Crystal record: Ag5F6 (C2/m)

The starting structure is a calculated one from the Open Quantum Materials Database.

How was it computed?
Our DFT code relaxed the cell in PBEsol, with our DFT code's soft PAW datasets, plane waves to 420 eV, Gaussian smearing of 0.1 eV. That geometry also served for the hybrid HSE06 (our DFT code) and the hybrid HISS (our DFT code).

Computing times, on virtual CPUs of a shared Intel Xeon server
Method | k-points | One run
PBEsol (our DFT code) | 7×7×5 | 3.2 min on 1 CPU
r2SCAN (VASP) | 7×7×5 | not given
HSE06 (our DFT code) | 7×7×5 | 2.8 min on 8 CPUs
HISS (our DFT code) | 7×7×5 | 2.8 min on 8 CPUs
One run is the wall time to compute the 11-atom cell from scratch, at fixed geometry with those k-points, plus any analysis of its bands, orbitals and charges, which differs between methods.

HSE06 tends to make a metal's bands too wide and its moments too large, so a GGA is often nearer to measurement. HISS tends to make a metal's bands too wide and its moments too large, so a GGA is often nearer to measurement. HISS is a doubly range-separated hybrid on PBE, with exact exchange only at middle range. The density of states is a broadened average over interpolated bands, and can be 20% or more from the value at the Fermi level itself.

Where are the atoms?
The crystal is monoclinic (C2/m). Its primitive cell in extended XYZ format, in Å:
11
Lattice="2.7369 -4.8519 -0.1593 2.7369 4.8519 -0.1593 -2.4313 0 6.2369" pbc="T T T"
F -0.568 0 4.354
F 3.611 0 1.564
F 2.294 -1.627 4.539
F 0.749 1.627 1.379
F 0.749 -1.627 1.379
F 2.294 1.627 4.539
Ag 0 0 0
Ag 2.737 -1.408 -0.159
Ag 2.737 1.408 -0.159
Ag 1.521 -3.063 2.959
Ag 1.521 3.063 2.959

What does the calculation predict?
Property | Method and value
Formation energy (eV/atom) | PBEsol gives −0.909
Volume per atom (Å³) | PBEsol gives 14.72
Density of states within 0.4 eV of E_F (states/eV per atom) | PBEsol gives 0.48, HSE06 gives 0.28, HISS gives 0.28
Highest phonon at Γ (cm⁻¹) | PBEsol gives 312

It has no band gap in PBEsol, and the states at the Fermi level are mainly Ag d and F p. It has none in HSE06 or HISS either. r2SCAN in our DFT code has no result, as it relaxes the parent to another structure. The machine-learned potential SevenNet-l3i5 has no result, as it relaxes the parent to another structure.

What is known of its stability?
At 0 K, PBEsol finds a vibration that is very soft or unstable.